Relaxed structures: Rb2MgMnF6

In Rb2MgMnF6, the spins of the Mn atoms were started parallel, alternating in sign from one plane of Mn to the next, or absent. The atoms, the lattice and the sizes of the moments relaxed in each state.

Rb2MgMnF6 (Fm-3m), spins ferromagnetic, relaxed in PBEsol (VASP):
{"group": "Fm-3m", "cell": {"a": 8.267}, "sites": [["F", "24e", 0, 0, 0.2433], ["Mg", "4a", 0, 0, 0], ["Mn", "4b", 0, 0, 0.5], ["Rb", "8c", 0.25, 0.25, 0.25]]}

Rb2MgMnF6 (Fm-3m), spins ferromagnetic, relaxed in WC (GPAW):
{"group": "Fm-3m", "cell": {"a": 8.292}, "sites": [["F", "24e", 0, 0, 0.2432], ["Mg", "4a", 0, 0, 0], ["Mn", "4b", 0, 0, 0.5], ["Rb", "8c", 0.25, 0.25, 0.25]]}

Rb2MgMnF6 (started in Fm-3m), spins alternating (001) planes, relaxed in r2SCAN (VASP):
{"group": "I4/mmm", "cell": {"a": 5.851, "c": 8.272}, "sites": [["F", "4e", 0, 0, 0.2424], ["F", "8h", 0.2424, 0.2424, 0], ["Mg", "2a", 0, 0, 0], ["Mn", "2b", 0, 0, 0.5], ["Rb", "4d", 0, 0.5, 0.25]]}

Rb2MgMnF6 (started in Fm-3m), spins alternating (001) planes, relaxed in PBEsol (VASP):
{"group": "I4/mmm", "cell": {"a": 5.846, "c": 8.266}, "sites": [["F", "4e", 0, 0, 0.2433], ["F", "8h", 0.2433, 0.2433, 0], ["Mg", "2a", 0, 0, 0], ["Mn", "2b", 0, 0, 0.5], ["Rb", "4d", 0, 0.5, 0.25]]}

Rb2MgMnF6 (Fm-3m), spins alternating (111) planes, relaxed in r2SCAN (VASP):
{"group": "Fm-3m", "cell": {"a": 8.275}, "sites": [["F", "24e", 0, 0, 0.2424], ["Mg", "4a", 0, 0, 0], ["Mn", "4b", 0, 0, 0.5], ["Rb", "8c", 0.25, 0.25, 0.25]]}

Rb2MgMnF6 (Fm-3m), spins alternating (111) planes, relaxed in PBEsol (VASP):
{"group": "Fm-3m", "cell": {"a": 8.267}, "sites": [["F", "24e", 0, 0, 0.2433], ["Mg", "4a", 0, 0, 0], ["Mn", "4b", 0, 0, 0.5], ["Rb", "8c", 0.25, 0.25, 0.25]]}

Rb2MgMnF6 (Fm-3m), no spin, relaxed in r2SCAN (VASP):
{"group": "Fm-3m", "cell": {"a": 8.092}, "sites": [["F", "24e", 0, 0, 0.2488], ["Mg", "4a", 0, 0, 0], ["Mn", "4b", 0, 0, 0.5], ["Rb", "8c", 0.25, 0.25, 0.25]]}

Rb2MgMnF6 (Fm-3m), no spin, relaxed in PBEsol (VASP):
{"group": "Fm-3m", "cell": {"a": 8.066}, "sites": [["F", "24e", 0, 0, 0.2502], ["Mg", "4a", 0, 0, 0], ["Mn", "4b", 0, 0, 0.5], ["Rb", "8c", 0.25, 0.25, 0.25]]}

Rb2MgMnF6 (Fm-3m), no spin, relaxed in WC (GPAW):
{"group": "Fm-3m", "cell": {"a": 8.089}, "sites": [["F", "24e", 0, 0, 0.2501], ["Mg", "4a", 0, 0, 0], ["Mn", "4b", 0, 0, 0.5], ["Rb", "8c", 0.25, 0.25, 0.25]]}
